Relaxed structures: Sc2SiSe

Films of Sc2SiSe with (11-20) faces were cut to different thicknesses. Each has the bulk's composition, and bare surfaces. Indices refer to the conventional cell of the ordered crystal (R-3m). On the cubic axes of the simpler crystal in which Si and Se aren't told apart, (11-20) is of the type {110}. The in-plane lattice was held at the bulk's, and all atoms relaxed.

Sc2SiSe (R-3m), relaxed in r2SCAN+SOC:
{"group": "R-3m", "cell": {"a": 3.847, "c": 19.33}, "sites": [["Sc", "6c", 0, 0, 0.2547], ["Se", "3b", 0, 0, 0.5], ["Si", "3a", 0, 0, 0]]}

The (11-20) surface of Sc2SiSe (R-3m), 3.8 Å film, relaxed in r2SCAN:
8
Lattice="6.816 -0.0141 0 -2.1583 6.304 0 0 0 14.8914" pbc="T T F"
Si -1.079 3.152 6.28
Se 3.408 -0.007 6.395
Sc 1.061 1.536 6.861
Sc 3.597 4.754 6.861
Sc 4.676 1.602 8.03
Sc -0.018 4.688 8.03
Se 2.329 3.145 8.497
Si 0 0 8.611

The (11-20) surface of Sc2SiSe (R-3m), 3.8 Å film, relaxed in PBEsol:
8
Lattice="6.7427 0 0 -2.1223 6.1988 0 0 0 14.8914" pbc="T T F"
Si -1.061 3.099 6.268
Se 3.371 0 6.411
Sc 1.059 1.492 6.845
Sc 3.561 4.706 6.845
Sc 4.623 1.607 8.046
Sc -0.002 4.592 8.046
Se 2.31 3.099 8.48
Si 0 0 8.624

The (11-20) surface of Sc2SiSe (R-3m), 3.8 Å film, relaxed in r2SCAN+SOC:
8
Lattice="6.8157 -0.0142 0 -2.1583 6.3041 0 0 0 14.8914" pbc="T T F"
Si -1.079 3.152 6.28
Se 3.408 -0.007 6.395
Sc 1.061 1.536 6.861
Sc 3.596 4.754 6.861
Sc 4.675 1.602 8.03
Sc -0.018 4.688 8.03
Se 2.329 3.145 8.497
Si 0 0 8.611

The (11-20) surface of Sc2SiSe (R-3m), 5.7 Å film, relaxed in r2SCAN:
12
Lattice="6.816 -0.0141 0 -2.1583 6.304 0 0 0 16.7828" pbc="T T F"
Si -1.079 3.152 6.307
Se 3.408 -0.007 6.441
Sc 1.088 1.547 6.627
Sc 3.57 4.743 6.627
Si 0 0 8.391
Sc 4.633 1.583 8.391
Se 2.329 3.145 8.391
Sc 0.025 4.707 8.391
Sc 1.088 1.547 10.155
Sc 3.57 4.743 10.155
Se 3.408 -0.007 10.342
Si -1.079 3.152 10.476

The (11-20) surface of Sc2SiSe (R-3m), 5.7 Å film, relaxed in PBEsol:
12
Lattice="6.7427 0 0 -2.1223 6.1988 0 0 0 16.7828" pbc="T T F"
Si -1.061 3.099 6.34
Se 3.371 0 6.445
Sc 1.109 1.514 6.643
Sc 3.511 4.685 6.643
Si 0 0 8.391
Sc 4.57 1.561 8.391
Se 2.31 3.099 8.391
Sc 0.05 4.638 8.391
Sc 1.109 1.514 10.14
Sc 3.511 4.685 10.14
Se 3.371 0 10.338
Si -1.061 3.099 10.443

The (11-20) surface of Sc2SiSe (R-3m), 5.7 Å film, relaxed in r2SCAN+SOC:
12
Lattice="6.8157 -0.0142 0 -2.1583 6.3041 0 0 0 16.7828" pbc="T T F"
Si -1.079 3.152 6.307
Se 3.408 -0.007 6.442
Sc 1.088 1.547 6.627
Sc 3.57 4.743 6.627
Si 0 0 8.391
Sc 4.633 1.583 8.391
Se 2.329 3.145 8.391
Sc 0.024 4.707 8.391
Sc 1.088 1.547 10.155
Sc 3.57 4.743 10.155
Se 3.408 -0.007 10.341
Si -1.079 3.152 10.475

The (11-20) surface of Sc2SiSe (R-3m), 7.6 Å film, relaxed in r2SCAN:
16
Lattice="6.816 -0.0141 0 -2.1583 6.304 0 0 0 18.6742" pbc="T T F"
Si -1.079 3.152 6.311
Se 3.408 -0.007 6.385
Sc 1.064 1.537 6.726
Sc 3.593 4.753 6.726
Sc 4.645 1.585 8.191
Sc 0.013 4.705 8.191
Se 2.329 3.145 8.414
Si 0 0 8.472
Si -1.079 3.152 10.203
Se 3.408 -0.007 10.26
Sc 1.092 1.553 10.483
Sc 3.566 4.737 10.483
Sc 4.673 1.601 11.949
Sc -0.015 4.689 11.949
Se 2.329 3.145 12.289
Si 0 0 12.363

The (11-20) surface of Sc2SiSe (R-3m), 7.6 Å film, relaxed in PBEsol:
16
Lattice="6.7427 0 0 -2.1223 6.1988 0 0 0 18.6742" pbc="T T F"
Se 3.371 0 6.383
Si -1.061 3.099 6.367
Sc 1.077 1.497 6.766
Sc 3.543 4.702 6.766
Sc 4.569 1.549 8.223
Sc 0.051 4.649 8.223
Se 2.31 3.099 8.446
Si 0 0 8.52
Se 3.371 0 10.228
Si -1.061 3.099 10.154
Sc 1.112 1.55 10.451
Sc 3.508 4.649 10.451
Sc 4.605 1.603 11.908
Sc 0.016 4.596 11.908
Si 0 0 12.308
Se 2.31 3.099 12.291

The (11-20) surface of Sc2SiSe (R-3m), 7.6 Å film, relaxed in r2SCAN+SOC:
16
Lattice="6.8157 -0.0142 0 -2.1583 6.3041 0 0 0 18.6742" pbc="T T F"
Si -1.079 3.152 6.311
Se 3.408 -0.007 6.385
Sc 1.064 1.537 6.726
Sc 3.593 4.753 6.726
Sc 4.645 1.585 8.191
Sc 0.013 4.705 8.191
Se 2.329 3.145 8.414
Si 0 0 8.472
Si -1.079 3.152 10.202
Se 3.408 -0.007 10.26
Sc 1.092 1.553 10.484
Sc 3.566 4.737 10.484
Sc 4.672 1.601 11.949
Sc -0.015 4.689 11.949
Se 2.329 3.145 12.289
Si 0 0 12.363
